Crystal record: InAl5SbAs5 (Pmm2)

InAl5SbAs5 was derived from InAl5PAs5 (Pmm2; itself made from AlAs by substitution) by replacing P by Sb.

Method
Structure relaxed by r2SCAN in the program VASP. Relaxed separately: the hybrid HSE06 (VASP) and PBEsol (VASP).

Computing times, on virtual CPUs of a shared AMD EPYC server
Method | k-points | One run
r2SCAN (VASP) | 6×6×2 | 3.2 min on 4 CPUs
PBEsol (VASP) | 6×6×2 | 3.6 min on 1 CPU
r2SCAN+rVV10 (VASP) | 6×6×2 | 21 min on 2 CPUs
mTASK (VASP) | 6×6×2 | 19 min on 2 CPUs
Hartree-Fock (VASP) | 4×4×1 | 6.9 min on 8 CPUs
HSE06 (VASP) | 4×4×1 | 3.3 min on 16 CPUs
One run is the wall time to compute the 12-atom cell from scratch, at fixed geometry with those k-points, plus any analysis of its bands, orbitals and charges, which differs between methods. Semilocal runs correct the energies, forces and stresses of HSE06 (VASP) for a coarse k-mesh, and a single run's time leaves them out.

Spin-orbit coupling is left out of the properties listed below, though the crystal holds Sb. The HSE06 k-mesh is coarse, which can put its gap about 0.05 eV off.

Structure
The crystal is orthorhombic (Pmm2). Its primitive cell in POSCAR format:
InAl5SbAs5
1.0
4.1262 0 0
0 4.113 0
0 0 17.4758
Al Sb As In
5 1 5 1
Direct
0.5 0.5 0.1812
0 0 0.3395
0.5 0.5 0.4976
0 0 0.6558
0.5 0.5 0.8147
0 0.5 0.9065
0.5 0 0.1034
0 0.5 0.2603
0.5 0 0.4185
0 0.5 0.5766
0.5 0 0.7349
0 0 0.0112

Properties
Property | r2SCAN | HSE06 | PBEsol
Band gap (eV) | 0.92 | 1.23 | 0.56
Formation energy (eV/atom) | −0.513 | −0.520 | −0.327
Volume per atom (Å³) | 24.72 | 24.68 | 24.69
Bulk modulus (GPa) | 69 | n/a | 66

In r2SCAN the gap is indirect; the valence edge is mainly Sb p and In p; the conduction edge is mainly As s and Al p. Hartree-Fock typically makes a semiconductor's gap 5.9 eV too wide. Hartree-Fock in the program VASP disagrees on the band gap, giving 6.23 eV. mTASK in the program VASP disagrees on the band gap, giving 1.62 eV. The tight-binding model GFN1-xTB has no result, as it failed a test of convergence.

Stability
At 0 K, PBEsol finds no imaginary vibration at the zone centre.